Cubic CaAgLaGa from first principles

This crystal was derived from CaMgLaGa (F-43m) by replacing Mg by Ag.

Our DFT code relaxed the cell in r2SCAN, with our DFT code's soft PAW datasets, plane waves to 500 eV, Gaussian smearing of 0.1 eV. A copy was also relaxed with PBEsol (our DFT code).

Computing times, on virtual CPUs of a shared AMD EPYC server
Method | k-points | One run
r2SCAN (our DFT code) | 8×8×8 | 31 s on 1 CPU
PBEsol (our DFT code) | 8×8×8 | 21 s on 1 CPU
LAK (VASP) | 8×8×8 | not given
OFR2 (VASP) | 8×8×8 | not given
HSE06 (our DFT code) | 7×7×7 | 37 s on 4 CPUs
One run is the wall time to compute the 4-atom cell from scratch, at fixed geometry with those k-points, plus any analysis of its bands, orbitals and charges, which differs between methods.

The plasma energy is the unscreened one, from the bands' slopes on the Fermi surface, which was sampled on a fine grid of its own, and not on the k-mesh. It is not the plasmon's energy, which is shifted by transitions between bands. Among metals that have been measured, Drude fits to optical data mostly come within 10% of such values for simple and noble metals. They are up to about 40% lower for transition metals and their compounds, and lower still for strongly correlated ones. The resistivity is only the part that phonons cause in a perfect, ordered crystal, by the Boltzmann equation with harmonic phonons and no thermal expansion. In tests, half of 74 compounds measured 1.1 to 2 times r2SCAN's value, or 1.2 to 2.1 times PBEsol's, in part from their defects. A quarter measured more, carbides often several times as much, and a few about a third less than was computed.

The crystal is cubic (F-43m). Its primitive cell in JSON:
{"lattice_angstrom": [[0.0, 3.7375, 3.7375], [3.7375, 0.0, 3.7375], [3.7375, 3.7375, 0.0]], "species": ["Ag", "Ca", "Ga", "La"], "fractional": [[0.75, 0.75, 0.75], [0.0, 0.0, 0.0], [0.25, 0.25, 0.25], [0.5, 0.5, 0.5]]}

At 0 K, r2SCAN finds no imaginary vibration in a supercell of 32 atoms.

Method | Formation energy (eV/atom) | Volume per atom (Å³) | Resistivity from phonons at 300 K (mean over directions), in μΩ cm | Drude plasma energy (mean over directions), in eV
r2SCAN | −0.466 | 26.11 | 40.3 | 4.22
PBEsol | −0.418 | 25.09 | 37.3 | 4.29

It has no band gap in r2SCAN, and the states at the Fermi level are mainly Ga p and La d. It has none in HSE06 either.